Relaxed structures: Ag6Cu

In Ag6Cu, every Cu atom was replaced by Co or Pd. Each began in the structure of Ag6Cu, and the atoms and the lattice relaxed within its symmetry.

Ag6Cu (R-3), relaxed in PBEsol (our DFT code):
{"group": "R-3", "cell": {"a": 7.481, "c": 6.918}, "sites": [["Ag", "18f", 0.0505, 0.239, 0.6706], ["Cu", "3a", 0, 0, 0]]}

Ag6Cu (R-3), relaxed in r2SCAN+rVV10 (our DFT code):
{"group": "R-3", "cell": {"a": 7.517, "c": 6.949}, "sites": [["Ag", "18f", 0.0507, 0.2389, 0.6709], ["Cu", "3a", 0, 0, 0]]}

Ag6Cu (R-3), relaxed in HSE06 (our DFT code):
{"group": "R-3", "cell": {"a": 7.634, "c": 7.063}, "sites": [["Ag", "18f", 0.0504, 0.239, 0.6705], ["Cu", "3a", 0, 0, 0]]}

Ag6Cu (R-3), relaxed in LDA (SIESTA):
{"group": "R-3", "cell": {"a": 7.4, "c": 6.846}, "sites": [["Ag", "18f", 0.0507, 0.239, 0.6707], ["Cu", "3a", 0, 0, 0]]}

Ag6Co (R-3), spin-polarized, relaxed in PBEsol (our DFT code):
{"group": "R-3", "cell": {"a": 7.456, "c": 6.917}, "sites": [["Ag", "18f", 0.0509, 0.2393, 0.6713], ["Co", "3a", 0, 0, 0]]}

Ag6Pd (R-3), relaxed in PBEsol (our DFT code):
{"group": "R-3", "cell": {"a": 7.525, "c": 6.978}, "sites": [["Ag", "18f", 0.049, 0.2384, 0.6685], ["Pd", "3a", 0, 0, 0]]}

Ag6Pd (R-3), relaxed in r2SCAN+rVV10 (our DFT code):
{"group": "R-3", "cell": {"a": 7.563, "c": 7.013}, "sites": [["Ag", "18f", 0.049, 0.2384, 0.6686], ["Pd", "3a", 0, 0, 0]]}

Ag6Pd (R-3), relaxed in HSE06 (our DFT code):
{"group": "R-3", "cell": {"a": 7.672, "c": 7.108}, "sites": [["Ag", "18f", 0.0493, 0.2385, 0.669], ["Pd", "3a", 0, 0, 0]]}

Ag6Pd (R-3), relaxed in LDA (SIESTA):
{"group": "R-3", "cell": {"a": 7.447, "c": 6.903}, "sites": [["Ag", "18f", 0.049, 0.2384, 0.6686], ["Pd", "3a", 0, 0, 0]]}
